Relaxed structures: AlAs

Biaxial strain was applied to AlAs in the (0001) plane. Positive strain is tensile. The atoms and the rest of the lattice relaxed, so that the only stress is the imposed one.

AlAs (P63/mmc), relaxed in AM05 (Quantum ESPRESSO):
{"group": "P6_3/mmc", "cell": {"a": 3.748, "c": 5.936}, "sites": [["Al", "2a", 0, 0, 0], ["As", "2c", "1/3", "2/3", 0.25]]}

AlAs (P63/mmc), relaxed in mBEEF (VASP):
{"group": "P6_3/mmc", "cell": {"a": 3.755, "c": 5.83}, "sites": [["Al", "2a", 0, 0, 0], ["As", "2c", "1/3", "2/3", 0.25]]}

AlAs (P63/mmc), relaxed in r2SCAN+D3(BJ) (our DFT code):
{"group": "P6_3/mmc", "cell": {"a": 3.738, "c": 5.866}, "sites": [["Al", "2a", 0, 0, 0], ["As", "2c", "1/3", "2/3", 0.25]]}

AlAs (P63/mmc), -2% biaxial strain in the (0001) plane, relaxed in r2SCAN (our DFT code):
{"group": "P6_3/mmc", "cell": {"a": 3.686, "c": 5.997}, "sites": [["Al", "2a", 0, 0, 0], ["As", "2c", "1/3", "2/3", 0.25]]}

AlAs (P63/mmc), -2% biaxial strain in the (0001) plane, relaxed in PBEsol (GPAW):
{"group": "P6_3/mmc", "cell": {"a": 3.671, "c": 6.049}, "sites": [["Al", "2a", 0, 0, 0], ["As", "2c", "1/3", "2/3", 0.25]]}

AlAs (P63/mmc), -2% biaxial strain in the (0001) plane, relaxed in AM05 (Quantum ESPRESSO):
{"group": "P6_3/mmc", "cell": {"a": 3.673, "c": 6.034}, "sites": [["Al", "2a", 0, 0, 0], ["As", "2c", "1/3", "2/3", 0.25]]}

AlAs (P63/mmc), -2% biaxial strain in the (0001) plane, relaxed in mBEEF (VASP):
{"group": "P6_3/mmc", "cell": {"a": 3.68, "c": 5.919}, "sites": [["Al", "2a", 0, 0, 0], ["As", "2c", "1/3", "2/3", 0.25]]}

AlAs (P63/mmc), -2% biaxial strain in the (0001) plane, relaxed in r2SCAN+D3(BJ) (our DFT code):
{"group": "P6_3/mmc", "cell": {"a": 3.664, "c": 5.962}, "sites": [["Al", "2a", 0, 0, 0], ["As", "2c", "1/3", "2/3", 0.25]]}

AlAs (P63/mmc), -2% biaxial strain in the (0001) plane, relaxed in HSE06 (our DFT code):
{"group": "P6_3/mmc", "cell": {"a": 3.672, "c": 6.005}, "sites": [["Al", "2a", 0, 0, 0], ["As", "2c", "1/3", "2/3", 0.25]]}

AlAs (P63/mmc), -2% biaxial strain in the (0001) plane, relaxed in LDA (SIESTA):
{"group": "P6_3/mmc", "cell": {"a": 3.649, "c": 6.023}, "sites": [["Al", "2a", 0, 0, 0], ["As", "2c", "1/3", "2/3", 0.25]]}

AlAs (P63/mmc), -1% biaxial strain in the (0001) plane, relaxed in r2SCAN (our DFT code):
{"group": "P6_3/mmc", "cell": {"a": 3.723, "c": 5.953}, "sites": [["Al", "2a", 0, 0, 0], ["As", "2c", "1/3", "2/3", 0.25]]}

AlAs (P63/mmc), -1% biaxial strain in the (0001) plane, relaxed in PBEsol (GPAW):
{"group": "P6_3/mmc", "cell": {"a": 3.709, "c": 6.008}, "sites": [["Al", "2a", 0, 0, 0], ["As", "2c", "1/3", "2/3", 0.25]]}

AlAs (P63/mmc), -1% biaxial strain in the (0001) plane, relaxed in AM05 (Quantum ESPRESSO):
{"group": "P6_3/mmc", "cell": {"a": 3.71, "c": 5.99}, "sites": [["Al", "2a", 0, 0, 0], ["As", "2c", "1/3", "2/3", 0.25]]}

AlAs (P63/mmc), -1% biaxial strain in the (0001) plane, relaxed in mBEEF (VASP):
{"group": "P6_3/mmc", "cell": {"a": 3.717, "c": 5.863}, "sites": [["Al", "2a", 0, 0, 0], ["As", "2c", "1/3", "2/3", 0.25]]}

AlAs (P63/mmc), -1% biaxial strain in the (0001) plane, relaxed in r2SCAN+D3(BJ) (our DFT code):
{"group": "P6_3/mmc", "cell": {"a": 3.701, "c": 5.915}, "sites": [["Al", "2a", 0, 0, 0], ["As", "2c", "1/3", "2/3", 0.25]]}

AlAs (P63/mmc), -1% biaxial strain in the (0001) plane, relaxed in HSE06 (our DFT code):
{"group": "P6_3/mmc", "cell": {"a": 3.71, "c": 5.967}, "sites": [["Al", "2a", 0, 0, 0], ["As", "2c", "1/3", "2/3", 0.25]]}

AlAs (P63/mmc), -1% biaxial strain in the (0001) plane, relaxed in LDA (SIESTA):
{"group": "P6_3/mmc", "cell": {"a": 3.686, "c": 5.983}, "sites": [["Al", "2a", 0, 0, 0], ["As", "2c", "1/3", "2/3", 0.25]]}

AlAs (P63/mmc), +1% biaxial strain in the (0001) plane, relaxed in r2SCAN (our DFT code):
{"group": "P6_3/mmc", "cell": {"a": 3.799, "c": 5.869}, "sites": [["Al", "2a", 0, 0, 0], ["As", "2c", "1/3", "2/3", 0.25]]}

AlAs (P63/mmc), +1% biaxial strain in the (0001) plane, relaxed in PBEsol (GPAW):
{"group": "P6_3/mmc", "cell": {"a": 3.784, "c": 5.898}, "sites": [["Al", "2a", 0, 0, 0], ["As", "2c", "1/3", "2/3", 0.25]]}

AlAs (P63/mmc), +1% biaxial strain in the (0001) plane, relaxed in AM05 (Quantum ESPRESSO):
{"group": "P6_3/mmc", "cell": {"a": 3.785, "c": 5.884}, "sites": [["Al", "2a", 0, 0, 0], ["As", "2c", "1/3", "2/3", 0.25]]}

AlAs (P63/mmc), +1% biaxial strain in the (0001) plane, relaxed in mBEEF (VASP):
{"group": "P6_3/mmc", "cell": {"a": 3.793, "c": 5.804}, "sites": [["Al", "2a", 0, 0, 0], ["As", "2c", "1/3", "2/3", 0.25]]}

AlAs (P63/mmc), +1% biaxial strain in the (0001) plane, relaxed in r2SCAN+D3(BJ) (our DFT code):
{"group": "P6_3/mmc", "cell": {"a": 3.776, "c": 5.831}, "sites": [["Al", "2a", 0, 0, 0], ["As", "2c", "1/3", "2/3", 0.25]]}

AlAs (P63/mmc), +1% biaxial strain in the (0001) plane, relaxed in HSE06 (our DFT code):
{"group": "P6_3/mmc", "cell": {"a": 3.785, "c": 5.879}, "sites": [["Al", "2a", 0, 0, 0], ["As", "2c", "1/3", "2/3", 0.25]]}

AlAs (P63/mmc), +1% biaxial strain in the (0001) plane, relaxed in LDA (SIESTA):
{"group": "P6_3/mmc", "cell": {"a": 3.761, "c": 5.873}, "sites": [["Al", "2a", 0, 0, 0], ["As", "2c", "1/3", "2/3", 0.25]]}

AlAs (P63/mmc), +2% biaxial strain in the (0001) plane, relaxed in r2SCAN (our DFT code):
{"group": "P6_3/mmc", "cell": {"a": 3.836, "c": 5.843}, "sites": [["Al", "2a", 0, 0, 0], ["As", "2c", "1/3", "2/3", 0.25]]}

AlAs (P63/mmc), +2% biaxial strain in the (0001) plane, relaxed in PBEsol (GPAW):
{"group": "P6_3/mmc", "cell": {"a": 3.821, "c": 5.861}, "sites": [["Al", "2a", 0, 0, 0], ["As", "2c", "1/3", "2/3", 0.25]]}

AlAs (P63/mmc), +2% biaxial strain in the (0001) plane, relaxed in AM05 (Quantum ESPRESSO):
{"group": "P6_3/mmc", "cell": {"a": 3.822, "c": 5.847}, "sites": [["Al", "2a", 0, 0, 0], ["As", "2c", "1/3", "2/3", 0.25]]}

AlAs (P63/mmc), +2% biaxial strain in the (0001) plane, relaxed in mBEEF (VASP):
{"group": "P6_3/mmc", "cell": {"a": 3.83, "c": 5.78}, "sites": [["Al", "2a", 0, 0, 0], ["As", "2c", "1/3", "2/3", 0.25]]}

AlAs (P63/mmc), +2% biaxial strain in the (0001) plane, relaxed in r2SCAN+D3(BJ) (our DFT code):
{"group": "P6_3/mmc", "cell": {"a": 3.813, "c": 5.806}, "sites": [["Al", "2a", 0, 0, 0], ["As", "2c", "1/3", "2/3", 0.25]]}

AlAs (P63/mmc), +2% biaxial strain in the (0001) plane, relaxed in HSE06 (our DFT code):
{"group": "P6_3/mmc", "cell": {"a": 3.822, "c": 5.851}, "sites": [["Al", "2a", 0, 0, 0], ["As", "2c", "1/3", "2/3", 0.25]]}

AlAs (P63/mmc), +2% biaxial strain in the (0001) plane, relaxed in LDA (SIESTA):
{"group": "P6_3/mmc", "cell": {"a": 3.798, "c": 5.837}, "sites": [["Al", "2a", 0, 0, 0], ["As", "2c", "1/3", "2/3", 0.25]]}

AlAs (P63/mmc), +2% biaxial strain in the (0001) plane, other dimensions held, relaxed in r2SCAN (our DFT code):
{"group": "P6_3/mmc", "cell": {"a": 3.836, "c": 5.902}, "sites": [["Al", "2a", 0, 0, 0], ["As", "2c", "1/3", "2/3", 0.25]]}

AlAs (P63/mmc), +2% biaxial strain in the (0001) plane, other dimensions held, relaxed in PBEsol (GPAW):
{"group": "P6_3/mmc", "cell": {"a": 3.821, "c": 5.955}, "sites": [["Al", "2a", 0, 0, 0], ["As", "2c", "1/3", "2/3", 0.25]]}

AlAs (P63/mmc), +2% biaxial strain in the (0001) plane, other dimensions held, relaxed in AM05 (Quantum ESPRESSO):
{"group": "P6_3/mmc", "cell": {"a": 3.822, "c": 5.936}, "sites": [["Al", "2a", 0, 0, 0], ["As", "2c", "1/3", "2/3", 0.25]]}

AlAs (P63/mmc), +2% biaxial strain in the (0001) plane, other dimensions held, relaxed in mBEEF (VASP):
{"group": "P6_3/mmc", "cell": {"a": 3.83, "c": 5.829}, "sites": [["Al", "2a", 0, 0, 0], ["As", "2c", "1/3", "2/3", 0.25]]}

AlAs (P63/mmc), +2% biaxial strain in the (0001) plane, other dimensions held, relaxed in r2SCAN+D3(BJ) (our DFT code):
{"group": "P6_3/mmc", "cell": {"a": 3.813, "c": 5.866}, "sites": [["Al", "2a", 0, 0, 0], ["As", "2c", "1/3", "2/3", 0.25]]}

AlAs (P63/mmc), +2% biaxial strain in the (0001) plane, other dimensions held, relaxed in HSE06 (our DFT code):
{"group": "P6_3/mmc", "cell": {"a": 3.822, "c": 5.923}, "sites": [["Al", "2a", 0, 0, 0], ["As", "2c", "1/3", "2/3", 0.25]]}

AlAs (P63/mmc), +2% biaxial strain in the (0001) plane, other dimensions held, relaxed in LDA (SIESTA):
{"group": "P6_3/mmc", "cell": {"a": 3.798, "c": 5.933}, "sites": [["Al", "2a", 0, 0, 0], ["As", "2c", "1/3", "2/3", 0.25]]}
